Relaxed structures: Pb3Sn2S5

One point defect at a time was put into Pb3Sn2S5: Pb-on-S antisite (site 1 of 3); Pb vacancy (site 2 of 2); S interstitial. The perfect cell has 30 atoms. Its lattice was held, and the atoms relaxed.

Pb3Sn2S5 (C2/m), relaxed in r2SCAN (VASP):
{"group": "C2/m", "cell": {"a": 13.872, "b": 4.18, "c": 10.237, "beta": 119.48}, "sites": [["Pb", "2c", 0, 0, 0.5], ["Pb", "4i", 0.0997, 0.5, 0.8991], ["S", "2a", 0, 0, 0], ["S", "4i", 0.1057, 0.5, 0.4036], ["S", "4i", 0.2035, 0, 0.7978], ["Sn", "4i", 0.2001, 0, 0.3013]]}

Pb3Sn2S5 (C2/m), relaxed in PBEsol (VASP):
{"group": "C2/m", "cell": {"a": 13.696, "b": 4.127, "c": 10.107, "beta": 119.48}, "sites": [["Pb", "2c", 0, 0, 0.5], ["Pb", "4i", 0.0996, 0.5, 0.8968], ["S", "2a", 0, 0, 0], ["S", "4i", 0.1066, 0.5, 0.4045], ["S", "4i", 0.2047, 0, 0.7976], ["Sn", "4i", 0.1985, 0, 0.2995]]}

A neutral Pb-on-S antisite (site 1 of 3) in Pb3Sn2S5 (C2/m), 30-atom cell, relaxed in r2SCAN (VASP):
30
Lattice="-6.9361 -6.2702 -0.0025 -6.9361 6.2702 -0.0025 5.0412 0 -8.9095" pbc="T T T"
S -1.754 -2.131 -8.85
S -1.754 2.131 -8.85
S -8.767 0 -8.654
Pb -3.821 -4.216 -8.083
Pb -3.821 4.216 -8.083
Pb -3.919 0 -7.912
S -5.729 -2.189 -7.052
S 1.22 0 -7.135
S -5.729 2.189 -7.052
Sn -0.649 -2.195 -6.411
Sn -0.649 2.195 -6.411
Sn -7.713 0 -6.208
S -2.367 -4.19 -5.288
Pb -2.38 0 -5.291
S -2.367 4.19 -5.288
Pb -4.597 -2.086 -4.469
Pb 2.429 0 -4.517
Pb -4.597 2.086 -4.469
S -6.32 -4.269 -3.525
S -6.284 0 -3.513
S -6.32 4.269 -3.525
Sn -8.314 -2.061 -2.755
Sn -8.314 2.061 -2.755
Sn -1.124 0 -2.673
S -9.93 0 -1.951
S -3.078 -2.223 -1.746
S -3.078 2.223 -1.746
Pb -5.063 -4.198 -0.963
Pb -5.063 4.198 -0.963
Pb -5.054 0 -0.944

A neutral Pb-on-S antisite (site 1 of 3) in Pb3Sn2S5 (C2/m), 30-atom cell, relaxed in PBEsol (VASP):
30
Lattice="-6.8482 -6.1905 -0.0025 -6.8482 6.1905 -0.0025 4.9773 0 -8.7964" pbc="T T T"
S -8.702 0 -8.734
Pb -3.73 -4.136 -7.912
Pb -3.826 0 -7.867
Pb -3.73 4.136 -7.912
S -5.688 -2.11 -7.005
S 1.163 0 -7.037
S -5.688 2.11 -7.005
Sn -0.602 -2.129 -6.273
Sn -0.602 2.129 -6.273
Sn -7.57 0 -6.136
S -2.388 -4.15 -5.237
Pb -2.388 0 -5.197
S -2.388 4.15 -5.237
Pb -4.49 -2.116 -4.401
Pb 2.472 0 -4.419
Pb -4.49 2.116 -4.401
S -6.3 -4.182 -3.509
S -6.287 0 -3.543
S -6.3 4.182 -3.509
Sn -8.109 -2.052 -2.66
Sn -8.109 2.052 -2.66
Sn -1.167 0 -2.544
S -9.844 0 -1.865
S -3.024 -2.1 -1.741
S -3.024 2.1 -1.741
Pb -4.952 -4.126 -0.938
Pb -4.961 0 -0.926
Pb -4.952 4.126 -0.938
S -6.8 -2.09 -0.004
S -6.8 2.09 -0.004

A neutral Pb vacancy (site 2 of 2) in Pb3Sn2S5 (C2/m), 30-atom cell, relaxed in r2SCAN (VASP):
{"group": "C2/m", "cell": {"a": 13.872, "b": 12.54, "c": 10.237, "beta": 119.48}, "sites": [["Pb", "4h", 0, 0.3324, 0.5], ["Pb", "4i", 0.1023, 0.5, 0.9083], ["Pb", "8j", 0.099, 0.1613, 0.8917], ["S", "2a", 0, 0, 0], ["S", "4g", 0, 0.3387, 0], ["S", "4i", 0.1074, 0.5, 0.4201], ["S", "4i", 0.2039, 0, 0.8123], ["S", "8j", 0.1163, 0.1736, 0.4012], ["S", "8j", 0.2082, 0.3257, 0.7954], ["Sn", "4i", 0.2003, 0, 0.3079], ["Sn", "8j", 0.2012, 0.3289, 0.304]]}

A neutral Pb vacancy (site 2 of 2) in Pb3Sn2S5 (C2/m), 30-atom cell, relaxed in PBEsol (VASP):
{"group": "C2/m", "cell": {"a": 13.696, "b": 12.381, "c": 10.107, "beta": 119.48}, "sites": [["Pb", "4h", 0, 0.3305, 0.5], ["Pb", "4i", 0.1043, 0.5, 0.9057], ["Pb", "8j", 0.0982, 0.1629, 0.8901], ["S", "2a", 0, 0, 0], ["S", "4g", 0, 0.3355, 0], ["S", "4i", 0.1076, 0.5, 0.4124], ["S", "4i", 0.2041, 0, 0.8055], ["S", "8j", 0.1144, 0.1745, 0.4027], ["S", "8j", 0.2073, 0.3292, 0.7971], ["Sn", "4i", 0.1982, 0, 0.3041], ["Sn", "8j", 0.1999, 0.3333, 0.303]]}

A neutral S interstitial in Pb3Sn2S5 (C2/m), 30-atom cell, relaxed in r2SCAN (VASP):
31
Lattice="-6.9361 -6.2702 -0.0025 -6.9361 6.2702 -0.0025 5.0412 0 -8.9095" pbc="T T T"
S -1.849 2.155 -8.649
S -8.141 0.529 -8.42
Pb -3.844 -0.112 -8.152
Pb -3.909 -4.216 -8.039
Pb -4.058 3.774 -7.984
S -5.773 -2.1 -7.272
S 1.062 0.209 -7.049
S -5.933 1.767 -6.689
Sn -0.728 1.961 -6.275
Sn -0.68 -2.414 -6.186
Sn -7.474 -0.292 -5.958
S -2.577 -0.045 -5.583
S -2.954 4.212 -5.617
S -2.45 -4.142 -5.134
Pb -4.427 -2.156 -4.53
Pb 2.4 -0.064 -4.528
Pb -4.338 1.98 -4.415
S -6.545 4.247 -3.771
S -6.427 0.192 -3.326
S -6.167 -4.017 -3.23
Sn -1.328 -0.032 -3.084
Sn -8.23 1.988 -2.682
Sn -8.113 -2.184 -2.64
S -3.155 -1.665 -2.138
S -10.112 0.094 -1.912
S -3.208 2.341 -1.648
Pb -4.703 -3.945 -0.993
Pb -5.039 0.061 -0.866
Pb -5.088 4.245 -0.9
S -0.934 -0.397 -0.383
S -7.103 -2.006 -0.258

A neutral S interstitial in Pb3Sn2S5 (C2/m), 30-atom cell, relaxed in PBEsol (VASP):
31
Lattice="-6.8482 -6.1905 -0.0025 -6.8482 6.1905 -0.0025 4.9773 0 -8.7964" pbc="T T T"
S -1.916 2.073 -8.616
S -8.02 0.533 -8.321
Pb -3.817 -0.083 -8.023
Pb -3.799 -4.173 -7.928
Pb -4.056 3.779 -7.812
S -5.75 -2.174 -7.097
S 1.05 0.07 -6.951
S -5.87 1.779 -6.71
Sn -0.698 -2.211 -6.187
Sn -0.693 1.995 -6.222
Sn -7.424 -0.235 -5.835
S -2.561 -0.112 -5.486
S -2.771 4.114 -5.436
S -2.462 -4.101 -5.14
Pb -4.381 -2.095 -4.471
Pb 2.442 -0.013 -4.439
Pb -4.339 1.972 -4.366
S -6.426 4.163 -3.673
S -6.166 -4.044 -3.288
S -6.348 0.164 -3.295
Sn -1.29 0.053 -3.041
Sn -8.085 2.098 -2.659
Sn -8.065 -2.089 -2.595
S -3.059 -1.708 -2.03
S -9.978 0.012 -1.865
S -3.159 2.275 -1.693
Pb -4.665 -3.884 -1.022
Pb -5.037 4.208 -0.919
Pb -4.944 0.069 -0.846
S -0.9 -0.441 -0.426
S -6.964 -2.021 -0.164
